Computed properties of Cu8In (Immm)

This crystal was built from Au8In (C2/m) by replacing Au by Cu.

The geometry is from PBEsol (VASP, 500 eV cutoff) under symmetry constraints. Values from the machine-learned potential PET-MAD-S 1.6 follow a separate relaxation.

Computing times, on virtual CPUs of a shared Intel Xeon server
Method | k-points | One run
PBEsol (VASP) | 5×5×8 | 4.2 min on 1 CPU
r2SCAN (VASP) | 5×5×8 | 6.3 min on 4 CPUs
PET-MAD-S 1.6 | n/a | under 1 s on 1 CPU
One run is the wall time to compute the 9-atom cell from scratch, at fixed geometry with those k-points, plus any analysis of its bands, orbitals and charges, which differs between methods.

The relaxed crystal lies within 0.1 Å of the higher symmetry I4/mmm. In a test of crystals so near a higher symmetry, about one in twenty had stopped over 1 meV per atom short of its minimum. The density of states is a broadened average over interpolated bands, and can be 20% or more from the value at the Fermi level itself.

data_Cu8In
_symmetry_space_group_name_H-M 'Immm'
_symmetry_Int_Tables_number 71
_cell_length_a 3.7
_cell_length_b 7.755
_cell_length_c 7.774
_cell_angle_alpha 90
_cell_angle_beta 90
_cell_angle_gamma 90
loop_
_atom_site_label
_atom_site_fract_x
_atom_site_fract_y
_atom_site_fract_z
In1 0 0 0
Cu1 0 0 0.3408
Cu2 0 0.3408 0
Cu3 0 0.3254 0.3253

Method | Formation energy (eV/atom) | Volume per atom (Å³) | Bulk modulus (GPa) | Density of states within 0.4 eV of E_F (states/eV per atom)
PBEsol | 0.015 | 12.39 | n/a | 0.31
PET-MAD-S 1.6 | 0.025 | 12.55 | 122 | n/a

It has no band gap in PBEsol, and the states at the Fermi level are mainly Cu d and Cu p.

At 0 K, PET-MAD-S 1.6 finds no imaginary vibration in a supercell of 72 atoms.